Relaxed structures: Li2ClI

Biaxial strain was applied to Li2ClI in the (001) plane. Positive strain is tensile. Indices refer to the conventional cell of the ordered crystal (I-42d). The atoms and the rest of the lattice relaxed, so that the only stress is the imposed one.

Li2ClI (I-42d), relaxed in r2SCAN (our DFT code):
{"group": "I-42d", "cell": {"a": 5.941, "c": 11.862}, "sites": [["Cl", "4b", 0, 0, 0.5], ["I", "4a", 0, 0, 0], ["Li", "8d", 0.1958, 0.75, 0.625]]}

Li2ClI (I-42d), relaxed in PBEsol (our DFT code):
{"group": "I-42d", "cell": {"a": 5.897, "c": 11.704}, "sites": [["Cl", "4b", 0, 0, 0.5], ["I", "4a", 0, 0, 0], ["Li", "8d", 0.1955, 0.75, 0.625]]}

Li2ClI (I-42d), relaxed in vdW-DF3-opt1 (Quantum ESPRESSO):
{"group": "I-42d", "cell": {"a": 5.878, "c": 11.734}, "sites": [["Cl", "4b", 0, 0, 0.5], ["I", "4a", 0, 0, 0], ["Li", "8d", 0.1947, 0.75, 0.625]]}

Li2ClI (I-42d), relaxed in LDA (SIESTA):
{"group": "I-42d", "cell": {"a": 5.82, "c": 11.652}, "sites": [["Cl", "4b", 0, 0, 0.5], ["I", "4a", 0, 0, 0], ["Li", "8d", 0.1946, 0.75, 0.625]]}

Li2ClI (I-42d), -3% biaxial strain in the (001) plane, relaxed in r2SCAN (our DFT code):
{"group": "I-42d", "cell": {"a": 5.763, "c": 12.301}, "sites": [["Cl", "4b", 0, 0, 0.5], ["I", "4a", 0, 0, 0], ["Li", "8d", 0.1942, 0.75, 0.625]]}

Li2ClI (I-42d), -3% biaxial strain in the (001) plane, relaxed in PBEsol (our DFT code):
{"group": "I-42d", "cell": {"a": 5.72, "c": 12.17}, "sites": [["Cl", "4b", 0, 0, 0.5], ["I", "4a", 0, 0, 0], ["Li", "8d", 0.1938, 0.75, 0.625]]}

Li2ClI (I-42d), -3% biaxial strain in the (001) plane, relaxed in vdW-DF3-opt1 (Quantum ESPRESSO):
{"group": "I-42d", "cell": {"a": 5.702, "c": 12.197}, "sites": [["Cl", "4b", 0, 0, 0.5], ["I", "4a", 0, 0, 0], ["Li", "8d", 0.1929, 0.75, 0.625]]}

Li2ClI (I-42d), -3% biaxial strain in the (001) plane, relaxed in LDA (SIESTA):
{"group": "I-42d", "cell": {"a": 5.646, "c": 12.119}, "sites": [["Cl", "4b", 0, 0, 0.5], ["I", "4a", 0, 0, 0], ["Li", "8d", 0.1927, 0.75, 0.625]]}

Li2ClI (I-42d), -1.5% biaxial strain in the (001) plane, relaxed in r2SCAN (our DFT code):
{"group": "I-42d", "cell": {"a": 5.852, "c": 12.086}, "sites": [["Cl", "4b", 0, 0, 0.5], ["I", "4a", 0, 0, 0], ["Li", "8d", 0.195, 0.75, 0.625]]}

Li2ClI (I-42d), -1.5% biaxial strain in the (001) plane, relaxed in PBEsol (our DFT code):
{"group": "I-42d", "cell": {"a": 5.808, "c": 11.944}, "sites": [["Cl", "4b", 0, 0, 0.5], ["I", "4a", 0, 0, 0], ["Li", "8d", 0.1947, 0.75, 0.625]]}

Li2ClI (I-42d), -1.5% biaxial strain in the (001) plane, relaxed in vdW-DF3-opt1 (Quantum ESPRESSO):
{"group": "I-42d", "cell": {"a": 5.79, "c": 11.971}, "sites": [["Cl", "4b", 0, 0, 0.5], ["I", "4a", 0, 0, 0], ["Li", "8d", 0.1938, 0.75, 0.625]]}

Li2ClI (I-42d), -1.5% biaxial strain in the (001) plane, relaxed in LDA (SIESTA):
{"group": "I-42d", "cell": {"a": 5.733, "c": 11.892}, "sites": [["Cl", "4b", 0, 0, 0.5], ["I", "4a", 0, 0, 0], ["Li", "8d", 0.1937, 0.75, 0.625]]}

Li2ClI (I-42d), +1.5% biaxial strain in the (001) plane, relaxed in r2SCAN (our DFT code):
{"group": "I-42d", "cell": {"a": 6.03, "c": 11.621}, "sites": [["Cl", "4b", 0, 0, 0.5], ["I", "4a", 0, 0, 0], ["Li", "8d", 0.1965, 0.75, 0.625]]}

Li2ClI (I-42d), +1.5% biaxial strain in the (001) plane, relaxed in PBEsol (our DFT code):
{"group": "I-42d", "cell": {"a": 5.985, "c": 11.451}, "sites": [["Cl", "4b", 0, 0, 0.5], ["I", "4a", 0, 0, 0], ["Li", "8d", 0.1963, 0.75, 0.625]]}

Li2ClI (I-42d), +1.5% biaxial strain in the (001) plane, relaxed in vdW-DF3-opt1 (Quantum ESPRESSO):
{"group": "I-42d", "cell": {"a": 5.966, "c": 11.479}, "sites": [["Cl", "4b", 0, 0, 0.5], ["I", "4a", 0, 0, 0], ["Li", "8d", 0.1955, 0.75, 0.625]]}

Li2ClI (I-42d), +1.5% biaxial strain in the (001) plane, relaxed in LDA (SIESTA):
{"group": "I-42d", "cell": {"a": 5.908, "c": 11.394}, "sites": [["Cl", "4b", 0, 0, 0.5], ["I", "4a", 0, 0, 0], ["Li", "8d", 0.1955, 0.75, 0.625]]}

Li2ClI (I-42d), +3% biaxial strain in the (001) plane, relaxed in r2SCAN (our DFT code):
{"group": "I-42d", "cell": {"a": 6.119, "c": 11.367}, "sites": [["Cl", "4b", 0, 0, 0.5], ["I", "4a", 0, 0, 0], ["Li", "8d", 0.1972, 0.75, 0.625]]}

Li2ClI (I-42d), +3% biaxial strain in the (001) plane, relaxed in PBEsol (our DFT code):
{"group": "I-42d", "cell": {"a": 6.073, "c": 11.181}, "sites": [["Cl", "4b", 0, 0, 0.5], ["I", "4a", 0, 0, 0], ["Li", "8d", 0.197, 0.75, 0.625]]}

Li2ClI (I-42d), +3% biaxial strain in the (001) plane, relaxed in vdW-DF3-opt1 (Quantum ESPRESSO):
{"group": "I-42d", "cell": {"a": 6.054, "c": 11.208}, "sites": [["Cl", "4b", 0, 0, 0.5], ["I", "4a", 0, 0, 0], ["Li", "8d", 0.1963, 0.75, 0.625]]}

Li2ClI (I-42d), +3% biaxial strain in the (001) plane, relaxed in LDA (SIESTA):
{"group": "I-42d", "cell": {"a": 5.995, "c": 11.119}, "sites": [["Cl", "4b", 0, 0, 0.5], ["I", "4a", 0, 0, 0], ["Li", "8d", 0.1963, 0.75, 0.625]]}

Li2ClI (I-42d), +3% biaxial strain in the (001) plane, other dimensions held, relaxed in r2SCAN (our DFT code):
{"group": "I-42d", "cell": {"a": 6.119, "c": 11.861}, "sites": [["Cl", "4b", 0, 0, 0.5], ["I", "4a", 0, 0, 0], ["Li", "8d", 0.1969, 0.75, 0.625]]}

Li2ClI (I-42d), +3% biaxial strain in the (001) plane, other dimensions held, relaxed in PBEsol (our DFT code):
{"group": "I-42d", "cell": {"a": 6.073, "c": 11.705}, "sites": [["Cl", "4b", 0, 0, 0.5], ["I", "4a", 0, 0, 0], ["Li", "8d", 0.1967, 0.75, 0.625]]}

Li2ClI (I-42d), +3% biaxial strain in the (001) plane, other dimensions held, relaxed in vdW-DF3-opt1 (Quantum ESPRESSO):
{"group": "I-42d", "cell": {"a": 6.054, "c": 11.733}, "sites": [["Cl", "4b", 0, 0, 0.5], ["I", "4a", 0, 0, 0], ["Li", "8d", 0.1958, 0.75, 0.625]]}

Li2ClI (I-42d), +3% biaxial strain in the (001) plane, other dimensions held, relaxed in LDA (SIESTA):
{"group": "I-42d", "cell": {"a": 5.995, "c": 11.651}, "sites": [["Cl", "4b", 0, 0, 0.5], ["I", "4a", 0, 0, 0], ["Li", "8d", 0.1957, 0.75, 0.625]]}
